Relaxed structures: Ta2O5

Biaxial strain was applied to Ta2O5 in the (001) plane. Positive strain is tensile. The atoms and the rest of the lattice relaxed, so that the only stress is the imposed one.

Ta2O5 (Cmmm), -3% biaxial strain in the (001) plane, relaxed in PBE (VASP):
{"group": "Cmmm", "cell": {"a": 3.755, "b": 12.754, "c": 3.904}, "sites": [["O", "2a", 0, 0, 0], ["O", "4i", 0, 0.3151, 0], ["O", "4j", 0, 0.148, 0.5], ["Ta", "4i", 0, 0.146, 0]]}

Ta2O5 (Cmmm), -1.5% biaxial strain in the (001) plane, relaxed in PBE (VASP):
{"group": "Cmmm", "cell": {"a": 3.813, "b": 12.951, "c": 3.897}, "sites": [["O", "2b", 0, 0.5, 0], ["O", "4i", 0, 0.185, 0], ["O", "4j", 0, 0.3518, 0.5], ["Ta", "4i", 0, 0.3542, 0]]}

Ta2O5 (Cmmm), +3% biaxial strain in the (001) plane, other dimensions held, relaxed in PBE (VASP):
{"group": "Cmmm", "cell": {"a": 3.987, "b": 13.543, "c": 3.891}, "sites": [["O", "2a", 0, 0, 0], ["O", "4i", 0, 0.3151, 0], ["O", "4j", 0, 0.1485, 0.5], ["Ta", "4i", 0, 0.1451, 0]]}
